Relaxed structures: SnGe3Si8

One point defect at a time was put into SnGe3Si8: Si vacancy (site 3 of 8); Si vacancy (site 5 of 8); Ge vacancy (site 2 of 3). The perfect cell has 36 atoms. Its lattice was held, and the atoms relaxed.

SnGe3Si8 (P3m1), relaxed in PBEsol (GPAW):
{"group": "P3m1", "cell": {"a": 3.93, "c": 19.54}, "sites": [["Ge", "1a", 0, 0, 0.1479], ["Ge", "1c", "2/3", "1/3", 0.3128], ["Ge", "1c", "2/3", "1/3", 0.5165], ["Si", "1a", 0, 0, 0.0239], ["Si", "1a", 0, 0, 0.3542], ["Si", "1a", 0, 0, 0.4752], ["Si", "1a", 0, 0, 0.6782], ["Si", "1c", "2/3", "1/3", 0.1892], ["Si", "1c", "2/3", "1/3", 0.6405], ["Si", "1c", "2/3", "1/3", 0.8653], ["Si", "1c", "2/3", "1/3", 0.9857], ["Sn", "1a", 0, 0, 0.8107]]}

A neutral Si vacancy (site 3 of 8) in SnGe3Si8 (P3m1), 36-atom cell, relaxed in PBEsol (GPAW):
{"group": "P31m", "cell": {"a": 6.806, "c": 19.54}, "sites": [["Ge", "1a", 0, 0, 0.8466], ["Ge", "2b", "1/3", "2/3", 0.8554], ["Ge", "3c", 0, 0.6645, 0.6847], ["Ge", "3c", 0, 0.6676, 0.4762], ["Si", "1a", 0, 0, 0.52], ["Si", "1a", 0, 0, 0.6425], ["Si", "1a", 0, 0, 0.9696], ["Si", "2b", "1/3", "2/3", 0.313], ["Si", "2b", "1/3", "2/3", 0.5191], ["Si", "2b", "1/3", "2/3", 0.641], ["Si", "2b", "1/3", "2/3", 0.9822], ["Si", "3c", 0, 0.6573, 0.3511], ["Si", "3c", 0, 0.6625, 0.8094], ["Si", "3c", 0, 0.679, 0.0182], ["Si", "3c", 0, 0.7745, 0.1384], ["Sn", "1a", 0, 0, 0.2889], ["Sn", "2b", "1/3", "2/3", 0.1778]]}

A neutral Si vacancy (site 5 of 8) in SnGe3Si8 (P3m1), 36-atom cell, relaxed in PBEsol (GPAW):
{"group": "P31m", "cell": {"a": 6.806, "c": 19.54}, "sites": [["Ge", "1a", 0, 0, 0.8523], ["Ge", "2b", "1/3", "2/3", 0.846], ["Ge", "3c", 0, 0.6805, 0.6795], ["Ge", "3c", 0, 0.7052, 0.4948], ["Si", "1a", 0, 0, 0.322], ["Si", "1a", 0, 0, 0.6169], ["Si", "1a", 0, 0, 0.9772], ["Si", "2b", "1/3", "2/3", 0.3314], ["Si", "2b", "1/3", "2/3", 0.5234], ["Si", "2b", "1/3", "2/3", 0.6433], ["Si", "2b", "1/3", "2/3", 0.9727], ["Si", "3c", 0, 0.6609, 0.1365], ["Si", "3c", 0, 0.6635, 0.0141], ["Si", "3c", 0, 0.6737, 0.8052], ["Si", "3c", 0, 0.6758, 0.3678], ["Sn", "1a", 0, 0, 0.1885], ["Sn", "2b", "1/3", "2/3", 0.1955]]}

A neutral Ge vacancy (site 2 of 3) in SnGe3Si8 (P3m1), 36-atom cell, spin-polarized, relaxed in PBEsol (GPAW):
35
Lattice="0 6.8062 0 -5.8944 3.4031 0 0 0 19.5403" pbc="T T T"
Si -0.113 4.456 0.159
Si -2.094 7.888 0.159
Si -4.033 4.481 0.273
Si -3.948 4.53 2.649
Si -0.032 4.504 2.551
Si -2.012 7.935 2.551
Sn -1.967 3.375 3.711
Sn -3.958 6.824 3.711
Sn -0.055 6.778 3.658
Si -5.847 3.434 6.289
Si -1.874 3.435 6.349
Si -3.86 6.874 6.349
Si -3.871 4.575 7.016
Si -1.868 1.171 7.143
Si -5.817 8.011 7.143
Ge -3.79 4.621 9.441
Ge -1.778 1.205 9.633
Ge -5.742 8.072 9.633
Si -1.857 3.516 10.367
Si -3.781 6.848 10.367
Si -5.643 3.551 10.555
Si -2.085 3.705 12.72
Si -3.731 6.556 12.72
Si -5.489 3.64 13.056
Ge -1.884 1.249 13.393
Ge -5.758 7.958 13.393
Si -4.265 4.347 15.331
Si -0.201 4.435 15.779
Si -2.157 7.823 15.779
Ge -2.261 3.327 16.441
Ge -4.147 6.592 16.441
Ge -0.173 6.71 16.595
Si -2.127 3.364 18.926
Si -4.048 6.691 18.926
Si -0.097 6.754 19.023
